Computed properties of HgWO4 (Cmcm)

This crystal was built from BaWO4 (C2/c) by replacing Ba by Hg, then relaxing it anew from a structure of space group Cmcm.

Method
We optimised the atoms and lattice with plane-wave HSE06 in VASP, keeping the symmetry. For comparison we relaxed it with r2SCAN (VASP).

Computing times, on virtual CPUs of a shared Intel Xeon server
Method | k-points | One run
HSE06 (VASP) | 4×3×4 | 25 min on 16 CPUs
r2SCAN (VASP) | 6×4×6 | 3.7 min on 2 CPUs
TASK (VASP) | 6×4×6 | 2.6 min on 2 CPUs
mBJ (VASP) | 6×4×6 | 31 min on 1 CPU
r2SCAN0 (VASP) | 4×3×4 | 18 min on 16 CPUs
One run is the wall time to compute the 12-atom cell from scratch, at fixed geometry with those k-points, plus any analysis of its bands, orbitals and charges, which differs between methods. Semilocal runs correct the energies, forces and stresses of HSE06 (VASP) and r2SCAN0 (VASP) for a coarse k-mesh, and a single run's time leaves them out.

A machine-learned potential finds that this structure, once disturbed, distorts and gains at least 28 meV per atom. Spin-orbit coupling is left out of the properties listed below, though the crystal holds Hg and W. The HSE06 k-mesh is coarse, which can put its gap about 0.05 eV off.

Structure
The crystal is orthorhombic (Cmcm). Its primitive cell in POSCAR format:
HgWO4
1.0
3.7625 0 0
0 0 5.4499
1.8813 -7.8885 0
O Hg W
8 2 2
Direct
0 0.5 0
0 0 0
0.584 0.75 0.8321
0.416 0.25 0.1679
0.1712 0.5045 0.6576
0.8288 0.4955 0.3424
0.8288 0.0045 0.3424
0.1712 0.9955 0.6576
0.3107 0.75 0.3785
0.6893 0.25 0.6215
0.0855 0.75 0.8291
0.9145 0.25 0.1709

Stability
At 0 K, PBEsol in the program VASP finds it unstable, with imaginary vibration at the zone centre (down to 145i cm⁻¹). In HSE06 another structure, of space group C2/c, lies 47 meV/atom lower.

Properties
Method | Band gap (eV) | Formation energy (eV/atom) | Volume per atom (Å³) | Harmonic-mean electron mass (m_e)
HSE06 | 2.42 | −1.461 | 13.48 | n/a
r2SCAN | 1.49 | −1.634 | 13.56 | 0.474

In HSE06 the gap is indirect. mBJ in the program VASP disagrees on the harmonic-mean electron mass, giving 0.843 m_e. r2SCAN0 typically makes a semiconductor's gap 0.7 eV too wide. The hybrid r2SCAN0 in the program VASP disagrees on the band gap, giving 3.34 eV.

Experiment
A sample of this composition has been made, with a cell that fits C2/c (quoted by Materials Cloud (n.d.)).